Relaxed structures: VFeIrPt

In VFeIrPt, one Fe atom in 8 was replaced by Co, Ru or Os. All runs used one cell of 32 atoms, in which the atoms and the lattice relaxed.

VFeIrPt (Pmmm), spin-polarized, relaxed in r2SCAN (doubtful):
{"group": "Pmmm", "cell": {"a": 3.698, "b": 3.822, "c": 3.893}, "sites": [["Fe", "1g", 0, 0.5, 0.5], ["Ir", "1f", 0.5, 0.5, 0], ["Pt", "1d", 0.5, 0, 0.5], ["V", "1a", 0, 0, 0]]}

Co substituting for Fe in VFeIrPt (Pmmm), 1 in 8, spin-polarized, relaxed in r2SCAN (doubtful):
{"group": "Fmmm", "cell": {"a": 7.776, "b": 14.787, "c": 15.27}, "sites": [["Co", "4a", 0, 0, 0], ["Fe", "4b", 0, 0, 0.5], ["Fe", "8c", 0, 0.25, 0.25], ["Fe", "8h", 0, 0.2492, 0.5], ["Fe", "8i", 0, 0, 0.2503], ["Ir", "16k", 0.25, 0.1247, 0.25], ["Ir", "16o", 0.2489, 0.1239, 0], ["Pt", "16m", 0, 0.1246, 0.375], ["Pt", "16m", 0, 0.1248, 0.1248], ["V", "16j", 0.25, 0.25, 0.125], ["V", "16n", 0.2483, 0, 0.1241]]}

Co substituting for Fe in VFeIrPt (Pmmm), 1 in 8, spin-polarized, relaxed in PBEsol (doubtful):
{"group": "Fmmm", "cell": {"a": 7.614, "b": 14.728, "c": 15.028}, "sites": [["Co", "4b", 0, 0, 0.5], ["Fe", "4a", 0, 0, 0], ["Fe", "8c", 0, 0.25, 0.25], ["Fe", "8h", 0, 0.2494, 0], ["Fe", "8i", 0, 0, 0.2499], ["Ir", "16k", 0.25, 0.1247, 0.25], ["Ir", "16o", 0.2499, 0.1249, 0.5], ["Pt", "16m", 0, 0.1247, 0.3753], ["Pt", "16m", 0, 0.1247, 0.1251], ["V", "16j", 0.25, 0.25, 0.125], ["V", "16n", 0.2497, 0, 0.3755]]}

Ru substituting for Fe in VFeIrPt (Pmmm), 1 in 8, spin-polarized, relaxed in r2SCAN (doubtful):
{"group": "Fmmm", "cell": {"a": 7.768, "b": 14.887, "c": 15.284}, "sites": [["Fe", "4a", 0, 0, 0], ["Fe", "8c", 0, 0.25, 0.25], ["Fe", "8h", 0, 0.2492, 0], ["Fe", "8i", 0, 0, 0.25], ["Ir", "16k", 0.25, 0.1238, 0.25], ["Ir", "16o", 0.2496, 0.1272, 0], ["Pt", "16m", 0, 0.1245, 0.125], ["Pt", "16m", 0, 0.1269, 0.3744], ["Ru", "4b", 0, 0, 0.5], ["V", "16j", 0.25, 0.25, 0.1264], ["V", "16n", 0.2464, 0, 0.3776]]}

Ru substituting for Fe in VFeIrPt (Pmmm), 1 in 8, spin-polarized, relaxed in PBEsol (doubtful):
{"group": "Fmmm", "cell": {"a": 7.607, "b": 14.824, "c": 15.034}, "sites": [["Fe", "4b", 0, 0, 0.5], ["Fe", "8c", 0, 0.25, 0.25], ["Fe", "8h", 0, 0.2493, 0.5], ["Fe", "8i", 0, 0, 0.2498], ["Ir", "16k", 0.25, 0.1242, 0.25], ["Ir", "16o", 0.2483, 0.127, 0.5], ["Pt", "16m", 0, 0.1247, 0.3748], ["Pt", "16m", 0, 0.1266, 0.1258], ["Ru", "4a", 0, 0, 0], ["V", "16j", 0.25, 0.25, 0.1256], ["V", "16n", 0.249, 0, 0.1247]]}

Os substituting for Fe in VFeIrPt (Pmmm), 1 in 8, spin-polarized, relaxed in r2SCAN (doubtful):
{"group": "Fmmm", "cell": {"a": 7.76, "b": 14.908, "c": 15.288}, "sites": [["Fe", "4a", 0, 0, 0], ["Fe", "8c", 0, 0.25, 0.25], ["Fe", "8h", 0, 0.2491, 0], ["Fe", "8i", 0, 0, 0.2496], ["Ir", "16k", 0.25, 0.1239, 0.25], ["Ir", "16o", 0.2495, 0.1268, 0], ["Os", "4b", 0, 0, 0.5], ["Pt", "16m", 0, 0.1246, 0.125], ["Pt", "16m", 0, 0.1268, 0.3742], ["V", "16j", 0.25, 0.25, 0.1264], ["V", "16n", 0.2462, 0, 0.3774]]}

Os substituting for Fe in VFeIrPt (Pmmm), 1 in 8, spin-polarized, relaxed in PBEsol (doubtful):
{"group": "Fmmm", "cell": {"a": 7.607, "b": 14.845, "c": 15.042}, "sites": [["Fe", "4b", 0, 0, 0.5], ["Fe", "8c", 0, 0.25, 0.25], ["Fe", "8h", 0, 0.2492, 0.5], ["Fe", "8i", 0, 0, 0.2501], ["Ir", "16k", 0.25, 0.1244, 0.25], ["Ir", "16o", 0.2483, 0.1268, 0.5], ["Os", "4a", 0, 0, 0], ["Pt", "16m", 0, 0.1248, 0.3749], ["Pt", "16m", 0, 0.1267, 0.126], ["V", "16j", 0.25, 0.25, 0.1257], ["V", "16n", 0.2489, 0, 0.1248]]}
